Crystal record: Pb3PNO8 (R3m)

Pb3PNO8 was built from Pb3P2O8 (R-3m) by replacing 50% of the P by N in an ordered pattern.

Quantum ESPRESSO relaxed the cell in PBEsol, with GBRV 1.5 ultrasoft PBEsol pseudopotentials, cutoffs of 40 Ry for the orbitals and 320 Ry for the density, and Gaussian smearing of 0.02 eV. That geometry also served for the hybrid HSE06@PBE (GPAW). A copy was also relaxed with the machine-learned potential MACE-MPA-0.

Computing times, on virtual CPUs of a shared server
Method | k-points | One run
PBEsol (Quantum ESPRESSO) | 6×6×6 | 3.6 min on 6 CPUs
LAK (VASP) | 6×6×6 | not given
HSE06@PBE (GPAW) | 3×3×3 | not given
MACE-MPA-0 | n/a | under 1 s on 1 CPU
One run is the wall time to compute the 13-atom cell from scratch, at fixed geometry with those k-points, plus any analysis of its bands, orbitals and charges, which differs between methods.

A machine-learned potential finds that this structure, once disturbed, distorts and gains at least 10 meV per atom. The HSE06@PBE k-mesh misses a band edge, which was reached by a step of 0.13 eV along the PBEsol bands. Spin-orbit coupling is left out of the properties listed below, though the crystal holds Pb. The formation energy's elemental references include orthorhombic P. In PBEsol, the conduction edge lies off the points of symmetry and was only roughly located, which at times puts the electron mass 10% or more off.

data_Pb3PNO8
_symmetry_space_group_name_H-M 'R3m'
_symmetry_Int_Tables_number 160
_cell_length_a 5.329
_cell_length_b 5.329
_cell_length_c 20.57
_cell_angle_alpha 90
_cell_angle_beta 90
_cell_angle_gamma 120
loop_
_atom_site_label
_atom_site_fract_x
_atom_site_fract_y
_atom_site_fract_z
O1 0.1919 0.3838 0.0927
O2 0.0172 0.5086 0.2372
O3 0 0 0.6712
O4 0 0 0.3354
N1 0 0 0.4031
P1 0 0 0.5965
Pb1 0 0 0.2188
Pb2 0 0 0.7836
Pb3 0 0 0.0014

Method | Band gap (eV) | Formation energy (eV/atom) | Volume per atom (Å³) | Harmonic-mean electron mass (m_e)
PBEsol | 2.75 | −1.271 | 12.97 | 0.572
HSE06@PBE | 4.16 | n/a | n/a | n/a
MACE-MPA-0 | n/a | −1.343 | 13.78 | n/a

In PBEsol the gap is indirect; the valence edge is mainly O p; the conduction edge is mainly Pb p.

At 0 K, MACE-MPA-0 finds it unstable, with imaginary vibration at the zone centre (down to 81i cm⁻¹).